Computed properties of Pt2Ni3Cu5 (C2/m)

The starting structure is that of NiCu (R-3m), with 2/5 of the Ni replaced by Pt in one ordered arrangement.

Method
VASP relaxed the cell in PBE, with PBE PAW potentials (Ni, Cu, Pt), a 500 eV cutoff, Gaussian smearing of 0.1 eV. A copy was also relaxed with the machine-learned potential PET-OMat-S.

Computing times, on virtual CPUs of a shared server
Method | k-points | One run
PBE (VASP) | 7×7×7 | 3.5 min on 8 CPUs
PET-OMat-S | n/a | under 1 s on 1 CPU
One run is the wall time to compute the 10-atom cell from scratch, at fixed geometry with those k-points, plus any analysis of its bands, orbitals and charges, which differs between methods.

The properties listed below are for a state with no moment on Ni.

Structure
The crystal is monoclinic (C2/m). Its primitive cell in extended XYZ format, in Å:
10
Lattice="2.2348 -6.5301 -0.006 2.2348 6.5301 -0.006 -1.4548 0 4.2598" pbc="T T T"
Ni 1.507 2.62 2.124
Ni 1.507 0 2.124
Ni 1.507 -2.62 2.124
Cu 2.235 -3.867 -0.006
Cu 2.235 1.308 -0.006
Cu 0 0 0
Cu 2.235 -1.308 -0.006
Cu 2.235 3.867 -0.006
Pt 1.507 -5.179 2.124
Pt 1.507 5.179 2.124

Properties
Formation energy (eV/atom): PBE gives −0.085, PET-OMat-S gives −0.088
Volume per atom (Å³): PBE gives 12.42, PET-OMat-S gives 12.29
Bulk modulus (GPa): PET-OMat-S gives 184

It has no band gap in PBE.

Stability
At 0 K, PET-OMat-S finds no imaginary vibration in a supercell of 80 atoms.